Relaxed structures: Fe2CoPd

A uniaxial stress strained Fe2CoPd along [100]. Positive strain is tensile. Indices refer to the conventional cell of the ordered crystal (P4/mmm). The atoms and the rest of the lattice relaxed, so that the only stress is the imposed one.

Fe2CoPd (P4/mmm), -0.8% uniaxial strain along [100], spin-polarized, relaxed in PBE (VASP):
{"group": "Pmmm", "cell": {"a": 2.722, "b": 2.745, "c": 6.774}, "sites": [["Co", "1h", 0.5, 0.5, 0.5], ["Fe", "2q", 0, 0, 0.2763], ["Pd", "1f", 0.5, 0.5, 0]]}

Fe2CoPd (P4/mmm), +0.8% uniaxial strain along [100], spin-polarized, relaxed in PBE (VASP):
{"group": "Pmmm", "cell": {"a": 2.744, "b": 2.766, "c": 6.706}, "sites": [["Co", "1h", 0.5, 0.5, 0.5], ["Fe", "2q", 0, 0, 0.2764], ["Pd", "1f", 0.5, 0.5, 0]]}

Fe2CoPd (P4/mmm), +1.6% uniaxial strain along [100], spin-polarized, relaxed in PBE (VASP):
{"group": "Pmmm", "cell": {"a": 2.745, "b": 2.788, "c": 6.671}, "sites": [["Co", "1h", 0.5, 0.5, 0.5], ["Fe", "2q", 0, 0, 0.2765], ["Pd", "1f", 0.5, 0.5, 0]]}

Fe2CoPd (P4/mmm), +1.6% uniaxial strain along [100], other dimensions held, spin-polarized, relaxed in PBE (VASP):
{"group": "Pmmm", "cell": {"a": 2.744, "b": 2.788, "c": 6.74}, "sites": [["Co", "1h", 0.5, 0.5, 0.5], ["Fe", "2q", 0, 0, 0.2766], ["Pd", "1f", 0.5, 0.5, 0]]}
